Monoclinic ErGdV2Mn2 from first principles

The starting structure is that of ErMn2 (C2/m), with the Er on one of its sites replaced by Gd, and the Mn on one of its sites replaced by V.

Method
VASP relaxed the atoms and the lattice in PBE+U, with PBE PAW potentials (V_pv, Mn_pv, Gd, Er_3), a 520 eV cutoff, Gaussian smearing of 0.1 eV, U = 6 eV on Gd f and 6×6×3 k-points along the computed cell's own vectors. The spins are collinear and spin–orbit coupling is left out, so no moment has an orbital part. An atom's moment is the part within a sphere round it, so the atoms' moments needn't add up to the cell's. In a test, such moments on V to Ni lay typically 0.2 to 0.4 μB from measured ordered moments. In a test, a search of spin orders like the one below ended with antiparallel spins for three in four known antiferromagnets, and with parallel ones for seven in eight ferromagnets.

Computing times, on virtual CPUs of a shared server
Method | k-points | Work | Runs | Total CPU time
PBE+U (VASP) | 6×6×3 | 1 cell of 12 atoms, relaxed | 7 | 20 h
A total includes any relaxation, mostly from another method's geometry, and further runs for band edges, spin states, other properties or references, whose cells and meshes can differ.

The 4f electrons of Er are frozen in the core, as in Er³⁺, so no computed moment includes theirs. By Hund's rules the free ion has 9 μB, from spin and orbit together, and a crystal's field can lower that. The PBE+U formation energy is against the pure elements, each relaxed by the same method, and has no fitted corrections. In a test on known compounds, such values lay typically 0.05 eV per atom from measured enthalpies, and over 0.18 in one case of ten.

Structure
The crystal is monoclinic, C2/m (No. 12), with a = 9.204 Å, b = 5.372 Å, c = 8.854 Å, β = 90.2°. These and the sites are of the conventional cell, and the computed one has 12 atoms.

Element | Site | Position | Spin moment in PBE+U, without the 4f electrons of Er (μB)
V | 8j | 0.0713, 0.2406, 0.2435 | 1.50
Mn | 2a | 0, 0, 0 | −2.22
Mn | 2c | 0, 0, 1/2 | −2.73
Mn | 4i | 0.1811, 0, 0.7545 | −2.58
Gd | 4i | 0.3282, 0, 0.4371 | 7.11
Er | 4i | 0.3282, 0, 0.0588 | 0.36

Results
Property | Method and value
Net spin moment of the 12-atom cell, without the 4f electrons of Er | PBE+U gives 12.87 μB
Formation energy | PBE+U gives 0.150 eV/atom
Volume | PBE+U gives 18.24 Å³ per atom

In PBE+U the state given has antiparallel spins that don't cancel, and no gap or one of under 0.1 eV. Its spins started with sizes of 2.5 μB on V, 4 μB on Mn and 7 μB on Gd. The crystal was first relaxed from a start with the spin of Gd opposed to those of the 3d metals, and two other patterns of signs were then tried at that geometry. The first state is the one given. The nearest other had antiparallel spins that don't cancel, with a net moment of 2.06 μB for this cell, and lay 19 meV per atom of Gd, Mn or V above it. An order that wasn't tried may lie lower. The relaxation kept the symmetry of the atoms and their starting spins. Any distortions of under 0.02 Å were then averaged out.

As the formation energy is positive, the crystal is unstable against its elements in this method.